Relaxed structures: Ga3Al5P4Sb4

One point defect at a time was put into Ga3Al5P4Sb4: Al vacancy (site 3 of 5); Ga vacancy (site 2 of 3). The perfect cell has 48 atoms. Its lattice was held, and the atoms relaxed.

Ga3Al5P4Sb4 (R3m), relaxed in PBE (VASP):
{"group": "R3m", "cell": {"a": 4.142, "c": 81.574}, "sites": [["Al", "3a", 0, 0, 0.0002], ["Al", "3a", 0, 0, 0.3792], ["Al", "3a", 0, 0, 0.5001], ["Al", "3a", 0, 0, 0.621], ["Al", "3a", 0, 0, 0.8712], ["Ga", "3a", 0, 0, 0.129], ["Ga", "3a", 0, 0, 0.25], ["Ga", "3a", 0, 0, 0.75], ["P", "3a", 0, 0, 0.1583], ["P", "3a", 0, 0, 0.2793], ["P", "3a", 0, 0, 0.4083], ["P", "3a", 0, 0, 0.5294], ["Sb", "3a", 0, 0, 0.0329], ["Sb", "3a", 0, 0, 0.654], ["Sb", "3a", 0, 0, 0.783], ["Sb", "3a", 0, 0, 0.9041]]}

A neutral Al vacancy (site 3 of 5) in Ga3Al5P4Sb4 (R3m), 48-atom cell, relaxed in PBE (VASP):
47
Lattice="-6.2136 3.5874 0 6.2136 3.5874 0 -2.0712 -1.1958 -27.1912" pbc="T T T"
Sb -2.067 1.215 -26.142
Sb 2.062 1.19 -26.135
Sb 0.019 4.777 -26.142
Al -2.065 1.202 -23.41
Al 2.075 1.198 -23.4
Al 0.009 4.785 -23.41
P -0.027 -0.016 -22.747
P -2.063 3.625 -22.741
P 2.108 3.576 -22.741
Ga -0.515 -0.298 -20.309
Ga 2.564 3.344 -20.291
Ga -2.035 4.136 -20.291
Sb -4.151 2.423 -19.557
Sb 0.023 2.369 -19.557
Sb 4.13 2.384 -17.292
Al -4.151 2.391 -16.885
Al -0.005 2.384 -16.885
P 2.012 1.162 -16.08
P -2.081 1.253 -16.089
P 0.045 4.746 -16.089
Al -2.078 1.179 -13.699
Al 2.077 1.199 -13.693
Al -0.018 4.786 -13.699
P -0.003 -0.002 -13.008
P -2.076 3.579 -13.008
P 2.062 3.587 -13.008
Ga -0.004 -0.002 -10.612
Ga -2.073 3.584 -10.613
Ga 2.067 3.588 -10.613
Sb -4.145 2.391 -9.562
Sb -0.002 2.39 -9.562
Sb 4.138 2.389 -9.564
Ga -4.141 2.392 -6.862
Ga 0.001 2.392 -6.862
Ga 4.142 2.391 -6.861
P -2.069 1.195 -6.171
P 2.069 1.195 -6.17
P 0 4.786 -6.171
Al -2.063 1.193 -3.791
Al 2.067 1.193 -3.791
Al 0.002 4.791 -3.791
Sb 0.002 0.001 -2.691
Sb -2.069 3.589 -2.72
Sb 2.073 3.588 -2.72
Al 0.003 0.002 0.002
Al -2.067 3.592 -0.04
Al 2.077 3.589 -0.04

A neutral Ga vacancy (site 2 of 3) in Ga3Al5P4Sb4 (R3m), 48-atom cell, spin-polarized, relaxed in PBE (VASP):
47
Lattice="-6.2136 3.5874 0 6.2136 3.5874 0 -2.0712 -1.1958 -27.1912" pbc="T T T"
Sb -2.077 1.199 -26.158
Sb -4.143 4.777 -26.158
Sb 0.007 4.787 -26.158
Al -2.073 1.196 -23.463
Al -4.143 4.782 -23.463
Al 0.003 4.785 -23.463
P -0.001 0 -22.779
P -2.07 3.588 -22.787
P 2.071 3.586 -22.779
Ga 0 0.001 -20.385
Ga -2.07 3.588 -20.397
Ga 2.072 3.587 -20.385
Sb -4.138 2.394 -19.316
Sb -0.003 2.394 -19.314
Sb -2.071 5.975 -19.314
Al -4.135 2.396 -16.588
Al -0.006 2.396 -16.587
Al -2.071 5.972 -16.587
P -2.071 1.187 -15.942
P 2.063 1.201 -15.942
P 0.009 4.788 -15.943
Al -2.071 1.276 -13.516
Al -4.073 4.743 -13.516
Al -0.069 4.743 -13.517
P 0 0 -12.889
P 2.071 3.587 -12.889
P -2.071 3.587 -12.783
Ga -0.001 0 -10.488
Ga 2.07 3.587 -10.488
Sb -3.786 2.597 -9.594
Sb -0.359 2.598 -9.595
Sb -2.072 5.565 -9.595
Ga -4.128 2.4 -6.924
Ga -0.014 2.399 -6.924
Ga -2.072 5.963 -6.924
P -2.071 1.181 -6.163
P 2.058 1.203 -6.163
P 0.013 4.791 -6.164
Al -2.072 1.18 -3.81
Al 2.057 1.203 -3.81
Al 0.013 4.791 -3.811
Sb -0.001 -0.001 -2.688
Sb -2.071 3.587 -2.727
Sb 2.07 3.587 -2.688
Al -2.07 3.588 -0.054
Al 0.001 0 -0.024
Al 2.071 3.588 -0.024
